Relaxed structures: Sr3Sn2O7

In Sr3Sn2O7, one Sr atom in 6 (5-fold site) was replaced by Sc or In. All runs used one cell of 24 atoms, in which the atoms and the lattice relaxed.

Sr3Sn2O7 (Cmcm), relaxed in r2SCAN+D3(BJ)-ATM:
{"group": "Cmcm", "cell": {"a": 20.491, "b": 5.786, "c": 5.708}, "sites": [["O", "4c", 0, 0.3166, 0.75], ["O", "8e", 0.0842, 0, 0], ["O", "8e", 0.1103, 0.5, 0], ["O", "8g", 0.1971, 0.1963, 0.75], ["Sn", "8g", 0.0985, 0.251, 0.75], ["Sr", "4c", 0, 0.247, 0.25], ["Sr", "8g", 0.1868, 0.2388, 0.25]]}

Sr3Sn2O7 (Cmcm), relaxed in PBEsol0:
{"group": "Cmcm", "cell": {"a": 20.31, "b": 5.745, "c": 5.664}, "sites": [["O", "4c", 0, 0.3177, 0.75], ["O", "8e", 0.084, 0, 0], ["O", "8e", 0.1107, 0.5, 0], ["O", "8g", 0.1971, 0.1943, 0.75], ["Sn", "8g", 0.0986, 0.2511, 0.75], ["Sr", "4c", 0, 0.2465, 0.25], ["Sr", "8g", 0.1868, 0.238, 0.25]]}

Sc substituting for Sr (5-fold site) in Sr3Sn2O7 (Cmcm), 1 in 6, relaxed in r2SCAN:
{"group": "Amm2", "cell": {"a": 5.77, "b": 20.65, "c": 5.747}, "sites": [["O", "2a", 0, 0, 0.3415], ["O", "2b", 0.5, 0, 0.5827], ["O", "4d", 0, 0.1933, 0.1731], ["O", "4e", 0.5, 0.1955, 0.8217], ["O", "8f", 0.2415, 0.1173, 0.5118], ["O", "8f", 0.2726, 0.0701, 0.022], ["Sc", "2b", 0.5, 0, 0.1992], ["Sn", "4d", 0, 0.0961, 0.2585], ["Sn", "4e", 0.5, 0.0966, 0.7411], ["Sr", "2a", 0, 0, 0.7601], ["Sr", "4d", 0, 0.192, 0.7506], ["Sr", "4e", 0.5, 0.1872, 0.2457]]}

Sc substituting for Sr (5-fold site) in Sr3Sn2O7 (Cmcm), 1 in 6, relaxed in PBEsol:
{"group": "Amm2", "cell": {"a": 5.765, "b": 20.551, "c": 5.749}, "sites": [["O", "2a", 0, 0, 0.3477], ["O", "2b", 0.5, 0, 0.5773], ["O", "4d", 0, 0.1937, 0.1689], ["O", "4e", 0.5, 0.1963, 0.8252], ["O", "8f", 0.2416, 0.1195, 0.5114], ["O", "8f", 0.2731, 0.0694, 0.0221], ["Sc", "2b", 0.5, 0, 0.1978], ["Sn", "4d", 0, 0.0964, 0.2591], ["Sn", "4e", 0.5, 0.0971, 0.7402], ["Sr", "2a", 0, 0, 0.7644], ["Sr", "4d", 0, 0.1926, 0.7514], ["Sr", "4e", 0.5, 0.1875, 0.2445]]}

Sc substituting for Sr (5-fold site) in Sr3Sn2O7 (Cmcm), 1 in 6, relaxed in r2SCAN+D3(BJ)-ATM:
{"group": "Amm2", "cell": {"a": 5.752, "b": 20.595, "c": 5.736}, "sites": [["O", "2a", 0, 0, 0.4173], ["O", "2b", 0.5, 0, 0.6586], ["O", "4d", 0, 0.1957, 0.1782], ["O", "4e", 0.5, 0.1935, 0.8266], ["O", "8f", 0.2277, 0.0702, 0.9782], ["O", "8f", 0.2584, 0.1173, 0.4884], ["Sc", "2a", 0, 0, 0.8004], ["Sn", "4d", 0, 0.0965, 0.2587], ["Sn", "4e", 0.5, 0.0962, 0.7417], ["Sr", "2b", 0.5, 0, 0.2404], ["Sr", "4d", 0, 0.1873, 0.7541], ["Sr", "4e", 0.5, 0.1919, 0.2489]]}

Sc substituting for Sr (5-fold site) in Sr3Sn2O7 (Cmcm), 1 in 6, relaxed in HSE06:
{"group": "Amm2", "cell": {"a": 5.775, "b": 20.601, "c": 5.738}, "sites": [["O", "2a", 0, 0, 0.3443], ["O", "2b", 0.5, 0, 0.5787], ["O", "4d", 0, 0.1929, 0.1708], ["O", "4e", 0.5, 0.1953, 0.8238], ["O", "8f", 0.2415, 0.1179, 0.5122], ["O", "8f", 0.273, 0.07, 0.0222], ["Sc", "2b", 0.5, 0, 0.1968], ["Sn", "4d", 0, 0.0961, 0.2597], ["Sn", "4e", 0.5, 0.0967, 0.7403], ["Sr", "2a", 0, 0, 0.7622], ["Sr", "4d", 0, 0.1923, 0.7508], ["Sr", "4e", 0.5, 0.1873, 0.2449]]}

In substituting for Sr (5-fold site) in Sr3Sn2O7 (Cmcm), 1 in 6, spin-polarized, relaxed in r2SCAN:
{"group": "Amm2", "cell": {"a": 5.718, "b": 20.514, "c": 5.792}, "sites": [["In", "2a", 0, 0, 0.2168], ["O", "2a", 0, 0, 0.6498], ["O", "2b", 0.5, 0, 0.3284], ["O", "4d", 0, 0.1964, 0.813], ["O", "4e", 0.5, 0.195, 0.1863], ["O", "8f", 0.2434, 0.0789, 0.006], ["O", "8f", 0.2564, 0.115, 0.5075], ["Sn", "4d", 0, 0.0981, 0.7437], ["Sn", "4e", 0.5, 0.0972, 0.2552], ["Sr", "2b", 0.5, 0, 0.7535], ["Sr", "4d", 0, 0.1863, 0.2407], ["Sr", "4e", 0.5, 0.1893, 0.76]]}

In substituting for Sr (5-fold site) in Sr3Sn2O7 (Cmcm), 1 in 6, spin-polarized, relaxed in PBEsol:
{"group": "Amm2", "cell": {"a": 5.715, "b": 20.419, "c": 5.799}, "sites": [["In", "2b", 0.5, 0, 0.7835], ["O", "2a", 0, 0, 0.663], ["O", "2b", 0.5, 0, 0.3636], ["O", "4d", 0, 0.1955, 0.8199], ["O", "4e", 0.5, 0.1971, 0.1814], ["O", "8f", 0.2433, 0.1178, 0.4924], ["O", "8f", 0.2579, 0.077, 0.993], ["Sn", "4d", 0, 0.0974, 0.7442], ["Sn", "4e", 0.5, 0.0985, 0.2571], ["Sr", "2a", 0, 0, 0.2428], ["Sr", "4d", 0, 0.1901, 0.2397], ["Sr", "4e", 0.5, 0.1866, 0.7603]]}

In substituting for Sr (5-fold site) in Sr3Sn2O7 (Cmcm), 1 in 6, spin-polarized, relaxed in r2SCAN+D3(BJ)-ATM:
{"group": "Amm2", "cell": {"a": 5.702, "b": 20.47, "c": 5.78}, "sites": [["In", "2b", 0.5, 0, 0.7816], ["O", "2a", 0, 0, 0.6717], ["O", "2b", 0.5, 0, 0.3502], ["O", "4d", 0, 0.1952, 0.8136], ["O", "4e", 0.5, 0.1966, 0.187], ["O", "8f", 0.2437, 0.1149, 0.4927], ["O", "8f", 0.2564, 0.079, 0.9943], ["Sn", "4d", 0, 0.0972, 0.7451], ["Sn", "4e", 0.5, 0.0981, 0.2561], ["Sr", "2a", 0, 0, 0.2467], ["Sr", "4d", 0, 0.1893, 0.24], ["Sr", "4e", 0.5, 0.1864, 0.7591]]}
